Relaxed structures: CdZnSSe

In CdZnSSe, a fraction x of the Zn atoms was replaced by Be. Every composition used one cell of 8 atoms with 2 of these sites, and the atoms and the lattice relaxed.

Cd2BeZnS2Se2 (Pm), relaxed in PBEsol:
{"group": "Pm", "cell": {"a": 6.467, "b": 3.937, "c": 6.88, "beta": 90.15}, "sites": [["Be", "1a", 0.5099, 0, 0.5926], ["Cd", "1a", 0.9904, 0, 0.9059], ["Cd", "1b", 0.4928, 0.5, 0.0861], ["S", "1a", 0.6038, 0, 0.8815], ["S", "1b", 0.1051, 0.5, 0.0993], ["Se", "1a", 0.1629, 0, 0.566], ["Se", "1b", 0.6268, 0.5, 0.4497], ["Zn", "1b", 0.0049, 0.5, 0.4189]]}

CdBeSSe (Pmn21), relaxed in PBEsol:
{"group": "Pmn2_1", "cell": {"a": 3.822, "b": 6.792, "c": 6.276}, "sites": [["Be", "2a", 0, 0.4145, 0.5097], ["Cd", "2a", 0, 0.0954, 0.9933], ["S", "2a", 0, 0.1215, 0.596], ["Se", "2a", 0, 0.4505, 0.1493]]}
